Crystal record: LaSeBr (Pnma)

The starting structure is that of LaTeCl (Pnma), with Cl replaced by Br and Te replaced by Se.

VASP relaxed the cell in PBE, with PBE PAW potentials (Se, Br, La), a 450 eV cutoff, Gaussian smearing of 0.02 eV. A copy was also relaxed with the machine-learned potential PET-MAD-S 1.6.

Computing times, on virtual CPUs of a shared server
Method | k-points | One run
PBE (VASP) | 3×6×3 | 7.6 min on 2 CPUs
PET-MAD-S 1.6 | n/a | under 1 s on 1 CPU
One run is the wall time to compute the 12-atom cell from scratch, at fixed geometry with those k-points, plus any analysis of its bands, orbitals and charges, which differs between methods.

The formation energy's elemental references include the Br2 molecule.

data_LaSeBr
_symmetry_space_group_name_H-M 'Pnma'
_symmetry_Int_Tables_number 62
_cell_length_a 7.831
_cell_length_b 4.519
_cell_length_c 9.542
_cell_angle_alpha 90
_cell_angle_beta 90
_cell_angle_gamma 90
loop_
_atom_site_label
_atom_site_fract_x
_atom_site_fract_y
_atom_site_fract_z
Se1 0.4668 0.25 0.333
Br1 0.1344 0.75 0.4331
La1 0.2212 0.75 0.1216

At 0 K, PBE finds no imaginary vibration at the zone centre.

Band gap (eV): PBE gives 1.59
Formation energy (eV/atom): PBE gives −1.999, PET-MAD-S 1.6 gives −2.340
Volume per atom (Å³): PBE gives 28.14, PET-MAD-S 1.6 gives 27.96
Bulk modulus (GPa): PBE gives 36, PET-MAD-S 1.6 gives 44
Harmonic-mean electron mass (m_e): PBE gives 1.318
Harmonic-mean hole mass (m_e): PBE gives 0.59
Shear modulus (GPa): PBE gives 17, PET-MAD-S 1.6 gives 17
Highest TO phonon at Γ (cm⁻¹): PBE gives 165, PET-MAD-S 1.6 gives 169

In PBE the gap is direct; the valence edge is mainly Se p and Br p; the conduction edge is mainly La d and La f. PBE in the program GPAW has no result, as it didn't converge within the allowed steps. The hybrid HSE06@PBE in the program GPAW has no result, as it didn't converge within the allowed steps.